Relaxed structures: La2Rh4GaAs3

In La2Rh4GaAs3, one Rh atom in 12 (site 2 of 3) was replaced by Ni, Pd or Pt. All runs used one cell of 30 atoms, in which the atoms and the lattice relaxed.

La2Rh4GaAs3 (C222), relaxed in r2SCAN:
{"group": "C222", "cell": {"a": 6.016, "b": 6.018, "c": 10.211}, "sites": [["As", "2d", 0, 0, 0.5], ["As", "4k", 0.25, 0.25, 0.1343], ["Ga", "2c", 0, 0.5, 0.5], ["La", "4k", 0.25, 0.25, 0.7463], ["Rh", "2a", 0, 0, 0], ["Rh", "2b", 0, 0.5, 0], ["Rh", "4k", 0.25, 0.25, 0.3738]]}

La2Rh4GaAs3 (C222), relaxed in PBEsol:
{"group": "C222", "cell": {"a": 5.948, "b": 5.951, "c": 10.183}, "sites": [["As", "2d", 0, 0, 0.5], ["As", "4k", 0.25, 0.25, 0.1345], ["Ga", "2c", 0, 0.5, 0.5], ["La", "4k", 0.25, 0.25, 0.7467], ["Rh", "2a", 0, 0, 0], ["Rh", "2b", 0, 0.5, 0], ["Rh", "4k", 0.25, 0.25, 0.3722]]}

La2Rh4GaAs3 (C222), relaxed in HSE06:
{"group": "C222", "cell": {"a": 5.957, "b": 5.962, "c": 10.242}, "sites": [["As", "2d", 0, 0, 0.5], ["As", "4k", 0.25, 0.25, 0.136], ["Ga", "2c", 0, 0.5, 0.5], ["La", "4k", 0.25, 0.25, 0.7473], ["Rh", "2a", 0, 0, 0], ["Rh", "2b", 0, 0.5, 0], ["Rh", "4k", 0.25, 0.25, 0.3738]]}

La2Rh4GaAs3 (C222), relaxed in HISS:
{"group": "C222", "cell": {"a": 5.945, "b": 5.946, "c": 10.213}, "sites": [["As", "2d", 0, 0, 0.5], ["As", "4k", 0.25, 0.25, 0.1367], ["Ga", "2c", 0, 0.5, 0.5], ["La", "4k", 0.25, 0.25, 0.7476], ["Rh", "2a", 0, 0, 0], ["Rh", "2b", 0, 0.5, 0], ["Rh", "4k", 0.25, 0.25, 0.3747]]}

Ni substituting for Rh (site 2 of 3) in La2Rh4GaAs3 (C222), 1 in 12, relaxed in r2SCAN:
{"group": "C222", "cell": {"a": 5.996, "b": 18.318, "c": 10.067}, "sites": [["As", "2d", 0, 0, 0.5], ["As", "4h", 0, 0.3346, 0.5], ["As", "4k", 0.25, 0.25, 0.1355], ["As", "8l", 0.2342, 0.4186, 0.8725], ["Ga", "2c", 0, 0.5, 0.5], ["Ga", "4h", 0, 0.1651, 0.5], ["La", "4k", 0.25, 0.25, 0.7454], ["La", "8l", 0.2462, 0.0825, 0.2507], ["Ni", "2b", 0, 0.5, 0], ["Rh", "2a", 0, 0, 0], ["Rh", "4g", 0, 0.1623, 0], ["Rh", "4g", 0, 0.3258, 0], ["Rh", "4k", 0.25, 0.25, 0.3773], ["Rh", "8l", 0.2493, 0.4172, 0.6277]]}

Ni substituting for Rh (site 2 of 3) in La2Rh4GaAs3 (C222), 1 in 12, relaxed in PBEsol:
{"group": "C222", "cell": {"a": 5.932, "b": 18.128, "c": 10.027}, "sites": [["As", "2d", 0, 0, 0.5], ["As", "4h", 0, 0.3348, 0.5], ["As", "4k", 0.25, 0.25, 0.136], ["As", "8l", 0.2346, 0.4186, 0.8724], ["Ga", "2c", 0, 0.5, 0.5], ["Ga", "4h", 0, 0.165, 0.5], ["La", "4k", 0.25, 0.25, 0.7452], ["La", "8l", 0.2463, 0.0825, 0.2504], ["Ni", "2b", 0, 0.5, 0], ["Rh", "2a", 0, 0, 0], ["Rh", "4g", 0, 0.163, 0], ["Rh", "4g", 0, 0.3265, 0], ["Rh", "4k", 0.25, 0.25, 0.3766], ["Rh", "8l", 0.2494, 0.4172, 0.6293]]}

Ni substituting for Rh (site 2 of 3) in La2Rh4GaAs3 (C222), 1 in 12, relaxed in HSE06:
{"group": "C222", "cell": {"a": 5.954, "b": 18.219, "c": 10.051}, "sites": [["As", "2d", 0, 0, 0.5], ["As", "4h", 0, 0.3347, 0.5], ["As", "4k", 0.25, 0.25, 0.1366], ["As", "8l", 0.2349, 0.418, 0.8719], ["Ga", "2c", 0, 0.5, 0.5], ["Ga", "4h", 0, 0.1648, 0.5], ["La", "4k", 0.25, 0.25, 0.7459], ["La", "8l", 0.2464, 0.0823, 0.2497], ["Ni", "2b", 0, 0.5, 0], ["Rh", "2a", 0, 0, 0], ["Rh", "4g", 0, 0.1623, 0], ["Rh", "4g", 0, 0.3255, 0], ["Rh", "4k", 0.25, 0.25, 0.3781], ["Rh", "8l", 0.2488, 0.4172, 0.6275]]}

Ni substituting for Rh (site 2 of 3) in La2Rh4GaAs3 (C222), 1 in 12, relaxed in HISS:
{"group": "C222", "cell": {"a": 5.912, "b": 18.209, "c": 10.046}, "sites": [["As", "2d", 0, 0, 0.5], ["As", "4h", 0, 0.3347, 0.5], ["As", "4k", 0.25, 0.25, 0.1372], ["As", "8l", 0.2362, 0.4171, 0.87], ["Ga", "2c", 0, 0.5, 0.5], ["Ga", "4h", 0, 0.1649, 0.5], ["La", "4k", 0.25, 0.25, 0.7463], ["La", "8l", 0.2462, 0.0821, 0.2495], ["Ni", "2b", 0, 0.5, 0], ["Rh", "2a", 0, 0, 0], ["Rh", "4g", 0, 0.1626, 0], ["Rh", "4g", 0, 0.3262, 0], ["Rh", "4k", 0.25, 0.25, 0.379], ["Rh", "8l", 0.2485, 0.4172, 0.6261]]}

Pd substituting for Rh (site 2 of 3) in La2Rh4GaAs3 (C222), 1 in 12, relaxed in r2SCAN:
{"group": "C222", "cell": {"a": 6.008, "b": 18.364, "c": 10.12}, "sites": [["As", "2d", 0, 0, 0.5], ["As", "4h", 0, 0.3335, 0.5], ["As", "4k", 0.25, 0.25, 0.1343], ["As", "8l", 0.2496, 0.4147, 0.8654], ["Ga", "2c", 0, 0.5, 0.5], ["Ga", "4h", 0, 0.1666, 0.5], ["La", "4k", 0.25, 0.25, 0.7464], ["La", "8l", 0.2496, 0.0831, 0.253], ["Pd", "2b", 0, 0.5, 0], ["Rh", "2a", 0, 0, 0], ["Rh", "4g", 0, 0.163, 0], ["Rh", "4g", 0, 0.3275, 0], ["Rh", "4k", 0.25, 0.25, 0.3757], ["Rh", "8l", 0.2496, 0.0834, 0.6241]]}

Pd substituting for Rh (site 2 of 3) in La2Rh4GaAs3 (C222), 1 in 12, relaxed in PBEsol:
{"group": "C222", "cell": {"a": 5.96, "b": 18.058, "c": 10.108}, "sites": [["As", "2d", 0, 0, 0.5], ["As", "4h", 0, 0.3332, 0.5], ["As", "4k", 0.25, 0.25, 0.134], ["As", "8l", 0.2486, 0.0848, 0.8645], ["Ga", "2c", 0, 0.5, 0.5], ["Ga", "4h", 0, 0.167, 0.5], ["La", "4k", 0.25, 0.25, 0.7472], ["La", "8l", 0.2499, 0.4167, 0.2534], ["Pd", "2b", 0, 0.5, 0], ["Rh", "2a", 0, 0, 0], ["Rh", "4g", 0, 0.1641, 0], ["Rh", "4g", 0, 0.3298, 0], ["Rh", "4k", 0.25, 0.25, 0.3733], ["Rh", "8l", 0.2496, 0.0835, 0.6254]]}

Pd substituting for Rh (site 2 of 3) in La2Rh4GaAs3 (C222), 1 in 12, relaxed in HSE06:
{"group": "C222", "cell": {"a": 5.95, "b": 18.331, "c": 10.099}, "sites": [["As", "2d", 0, 0, 0.5], ["As", "4h", 0, 0.3335, 0.5], ["As", "4k", 0.25, 0.25, 0.1351], ["As", "8l", 0.2477, 0.4138, 0.8647], ["Ga", "2c", 0, 0.5, 0.5], ["Ga", "4h", 0, 0.1666, 0.5], ["La", "4k", 0.25, 0.25, 0.7477], ["La", "8l", 0.2489, 0.0829, 0.2522], ["Pd", "2b", 0, 0.5, 0], ["Rh", "2a", 0, 0, 0], ["Rh", "4g", 0, 0.1622, 0], ["Rh", "4g", 0, 0.3266, 0], ["Rh", "4k", 0.25, 0.25, 0.3763], ["Rh", "8l", 0.2498, 0.0834, 0.6236]]}

Pd substituting for Rh (site 2 of 3) in La2Rh4GaAs3 (C222), 1 in 12, relaxed in HISS:
{"group": "C222", "cell": {"a": 5.935, "b": 18.317, "c": 10.057}, "sites": [["As", "2d", 0, 0, 0.5], ["As", "4h", 0, 0.3335, 0.5], ["As", "4k", 0.25, 0.25, 0.1355], ["As", "8l", 0.2469, 0.4134, 0.8643], ["Ga", "2c", 0, 0.5, 0.5], ["Ga", "4h", 0, 0.1666, 0.5], ["La", "4k", 0.25, 0.25, 0.7481], ["La", "8l", 0.2486, 0.0827, 0.2516], ["Pd", "2b", 0, 0.5, 0], ["Rh", "2a", 0, 0, 0], ["Rh", "4g", 0, 0.1621, 0], ["Rh", "4g", 0, 0.3258, 0], ["Rh", "4k", 0.25, 0.25, 0.3773], ["Rh", "8l", 0.25, 0.0834, 0.6224]]}

Pt substituting for Rh (site 2 of 3) in La2Rh4GaAs3 (C222), 1 in 12, relaxed in r2SCAN:
{"group": "C222", "cell": {"a": 6.056, "b": 18.072, "c": 10.186}, "sites": [["As", "2d", 0, 0, 0.5], ["As", "4h", 0, 0.3331, 0.5], ["As", "4k", 0.25, 0.25, 0.1341], ["As", "8l", 0.2446, 0.0846, 0.8633], ["Ga", "2c", 0, 0.5, 0.5], ["Ga", "4h", 0, 0.1671, 0.5], ["La", "4k", 0.25, 0.25, 0.7469], ["La", "8l", 0.2481, 0.4168, 0.2534], ["Pt", "2b", 0, 0.5, 0], ["Rh", "2a", 0, 0, 0], ["Rh", "4g", 0, 0.1659, 0], ["Rh", "4g", 0, 0.3321, 0], ["Rh", "4k", 0.25, 0.25, 0.374], ["Rh", "8l", 0.2496, 0.0836, 0.6244]]}

Pt substituting for Rh (site 2 of 3) in La2Rh4GaAs3 (C222), 1 in 12, relaxed in PBEsol:
{"group": "C222", "cell": {"a": 5.979, "b": 17.856, "c": 10.174}, "sites": [["As", "2d", 0, 0, 0.5], ["As", "4h", 0, 0.3331, 0.5], ["As", "4k", 0.25, 0.25, 0.1343], ["As", "8l", 0.2435, 0.0848, 0.8627], ["Ga", "2c", 0, 0.5, 0.5], ["Ga", "4h", 0, 0.1671, 0.5], ["La", "4k", 0.25, 0.25, 0.7474], ["La", "8l", 0.2478, 0.4167, 0.2531], ["Pt", "2b", 0, 0.5, 0], ["Rh", "2a", 0, 0, 0], ["Rh", "4g", 0, 0.1667, 0], ["Rh", "4g", 0, 0.3334, 0], ["Rh", "4k", 0.25, 0.25, 0.3722], ["Rh", "8l", 0.2494, 0.0836, 0.626]]}

Pt substituting for Rh (site 2 of 3) in La2Rh4GaAs3 (C222), 1 in 12, relaxed in HSE06:
{"group": "C222", "cell": {"a": 6.001, "b": 17.917, "c": 10.202}, "sites": [["As", "2d", 0, 0, 0.5], ["As", "4h", 0, 0.3332, 0.5], ["As", "4k", 0.25, 0.25, 0.1359], ["As", "8l", 0.2437, 0.0845, 0.8618], ["Ga", "2c", 0, 0.5, 0.5], ["Ga", "4h", 0, 0.1671, 0.5], ["La", "4k", 0.25, 0.25, 0.7479], ["La", "8l", 0.2482, 0.4167, 0.2525], ["Pt", "2b", 0, 0.5, 0], ["Rh", "2a", 0, 0, 0], ["Rh", "4g", 0, 0.1663, 0], ["Rh", "4g", 0, 0.3323, 0], ["Rh", "4k", 0.25, 0.25, 0.3743], ["Rh", "8l", 0.2496, 0.0836, 0.6244]]}

Pt substituting for Rh (site 2 of 3) in La2Rh4GaAs3 (C222), 1 in 12, relaxed in HISS:
{"group": "C222", "cell": {"a": 6.01, "b": 17.82, "c": 10.167}, "sites": [["As", "2d", 0, 0, 0.5], ["As", "4h", 0, 0.3333, 0.5], ["As", "4k", 0.25, 0.25, 0.1376], ["As", "8l", 0.2416, 0.0832, 0.8616], ["Ga", "2c", 0, 0.5, 0.5], ["Ga", "4h", 0, 0.1665, 0.5], ["La", "4k", 0.25, 0.25, 0.7479], ["La", "8l", 0.2474, 0.4166, 0.2519], ["Pt", "2b", 0, 0.5, 0], ["Rh", "2a", 0, 0, 0], ["Rh", "4g", 0, 0.168, 0], ["Rh", "4g", 0, 0.3328, 0], ["Rh", "4k", 0.25, 0.25, 0.3765], ["Rh", "8l", 0.2499, 0.0836, 0.6238]]}
